Relaxed structures: BaMgF4

In BaMgF4, every Mg atom was replaced by Ca or Cd. Each began in the structure of BaMgF4, and the atoms and the lattice relaxed within its symmetry.

BaMgF4 (Cmc21), relaxed in r2SCAN:
{"group": "Cmc2_1", "cell": {"a": 4.124, "b": 14.479, "c": 5.82}, "sites": [["Ba", "4a", 0, 0.148, 0.4977], ["F", "4a", 0, 0.0789, 0.0435], ["F", "4a", 0, 0.3038, 0.7313], ["F", "4a", 0, 0.3332, 0.2698], ["F", "4a", 0, 0.4752, 0.8446], ["Mg", "4a", 0, 0.4142, 0.5346]]}

BaCaF4 (Cmc21), relaxed in PBEsol:
{"group": "Cmc2_1", "cell": {"a": 4.345, "b": 16.098, "c": 5.96}, "sites": [["Ba", "4a", 0, 0.172, 0.4694], ["Ca", "4a", 0, 0.4169, 0.5248], ["F", "4a", 0, 0.095, 0.0609], ["F", "4a", 0, 0.2974, 0.7316], ["F", "4a", 0, 0.3248, 0.2434], ["F", "4a", 0, 0.4553, 0.8913]]}

BaCdF4 (Cmc21), relaxed in PBEsol:
{"group": "Cmc2_1", "cell": {"a": 4.354, "b": 15.886, "c": 5.892}, "sites": [["Ba", "4a", 0, 0.1682, 0.4729], ["Cd", "4a", 0, 0.4167, 0.5213], ["F", "4a", 0, 0.0928, 0.0526], ["F", "4a", 0, 0.2971, 0.7342], ["F", "4a", 0, 0.3233, 0.2437], ["F", "4a", 0, 0.4548, 0.8969]]}

BaCdF4 (Cmc21), held on the lattice of BaMgF4, relaxed in r2SCAN:
{"group": "Cmc2_1", "cell": {"a": 4.125, "b": 14.48, "c": 5.819}, "sites": [["Ba", "4a", 0, 0.1489, 0.4812], ["Cd", "4a", 0, 0.4081, 0.5161], ["F", "4a", 0, 0.0541, 0.0604], ["F", "4a", 0, 0.2893, 0.7445], ["F", "4a", 0, 0.3162, 0.2359], ["F", "4a", 0, 0.4552, 0.8833]]}

BaCdF4 (Cmc21), held on the lattice of BaMgF4, relaxed in PBEsol:
{"group": "Cmc2_1", "cell": {"a": 4.091, "b": 14.571, "c": 5.823}, "sites": [["Ba", "4a", 0, 0.1524, 0.4736], ["Cd", "4a", 0, 0.4123, 0.5129], ["F", "4a", 0, 0.0492, 0.0753], ["F", "4a", 0, 0.2909, 0.732], ["F", "4a", 0, 0.3185, 0.2375], ["F", "4a", 0, 0.4511, 0.8902]]}
